Relaxed structures: Hf2ZrTiO8

Biaxial strain was applied to Hf2ZrTiO8 in the (100) plane. Positive strain is tensile. The atoms and the rest of the lattice relaxed, so that the only stress is the imposed one.

Hf2ZrTiO8 (I-4), relaxed in PBEsol:
{"group": "I-4", "cell": {"a": 5.007, "c": 10.357}, "sites": [["Hf", "2a", 0, 0, 0], ["Hf", "2d", 0, 0.5, 0.75], ["O", "8g", 0.2071, 0.7915, 0.8441], ["O", "8g", 0.2227, 0.7758, 0.5925], ["Ti", "2b", 0, 0, 0.5], ["Zr", "2c", 0, 0.5, 0.25]]}

Hf2ZrTiO8 (I-4), -2.4% biaxial strain in the (100) plane, relaxed in PBEsol:
{"group": "C2", "cell": {"a": 6.907, "b": 10.108, "c": 4.889, "beta": 132.6}, "sites": [["Hf", "2a", 0, 0.9987, 0], ["Hf", "2b", 0, 0.7432, 0.5], ["O", "4c", 0.1955, 0.8457, 0.4014], ["O", "4c", 0.2068, 0.4047, 0.9855], ["O", "4c", 0.2203, 0.1519, 0.9975], ["O", "4c", 0.2308, 0.5947, 0.4645], ["Ti", "2a", 0, 0.5114, 0], ["Zr", "2b", 0, 0.2528, 0.5]]}

Hf2ZrTiO8 (I-4), -1.2% biaxial strain in the (100) plane, relaxed in PBEsol:
{"group": "C2", "cell": {"a": 6.941, "b": 10.233, "c": 4.948, "beta": 133.36}, "sites": [["Hf", "2a", 0, 0.9986, 0], ["Hf", "2b", 0, 0.7447, 0.5], ["O", "4c", 0.197, 0.8443, 0.4017], ["O", "4c", 0.2107, 0.4062, 0.9902], ["O", "4c", 0.2178, 0.1533, 0.9983], ["O", "4c", 0.2294, 0.5937, 0.4622], ["Ti", "2a", 0, 0.5099, 0], ["Zr", "2b", 0, 0.2514, 0.5]]}

Hf2ZrTiO8 (I-4), +1.2% biaxial strain in the (100) plane, relaxed in PBEsol:
{"group": "C2", "cell": {"a": 6.88, "b": 10.481, "c": 4.965, "beta": 132.65}, "sites": [["Hf", "2a", 0, 0.0033, 0], ["Hf", "2b", 0, 0.2637, 0.5], ["O", "4c", 0.1865, 0.1591, 0.3944], ["O", "4c", 0.1954, 0.5885, 0.9631], ["O", "4c", 0.2176, 0.8442, 0.9941], ["O", "4c", 0.2336, 0.409, 0.4696], ["Ti", "2a", 0, 0.4855, 0], ["Zr", "2b", 0, 0.7461, 0.5]]}

Hf2ZrTiO8 (I-4), +2.4% biaxial strain in the (100) plane, relaxed in PBEsol:
{"group": "C2", "cell": {"a": 6.853, "b": 10.606, "c": 4.928, "beta": 131.68}, "sites": [["Hf", "2a", 0, 0.0041, 0], ["Hf", "2b", 0, 0.2701, 0.5], ["O", "4c", 0.1803, 0.1607, 0.3917], ["O", "4c", 0.1865, 0.5853, 0.9461], ["O", "4c", 0.2161, 0.8432, 0.9893], ["O", "4c", 0.2342, 0.4105, 0.4728], ["Ti", "2a", 0, 0.4833, 0], ["Zr", "2b", 0, 0.7432, 0.5]]}

Hf2ZrTiO8 (I-4), +2.4% biaxial strain in the (100) plane, other dimensions held, relaxed in PBEsol:
{"group": "C2", "cell": {"a": 7.167, "b": 10.606, "c": 5.007, "beta": 134.32}, "sites": [["Hf", "2a", 0, 0.0003, 0], ["Hf", "2b", 0, 0.2577, 0.5], ["O", "4c", 0.1985, 0.1598, 0.4102], ["O", "4c", 0.2004, 0.8401, 0.9908], ["O", "4c", 0.2154, 0.4117, 0.4482], ["O", "4c", 0.2155, 0.5877, 0.9825], ["Ti", "2a", 0, 0.5, 0], ["Zr", "2b", 0, 0.7432, 0.5]]}
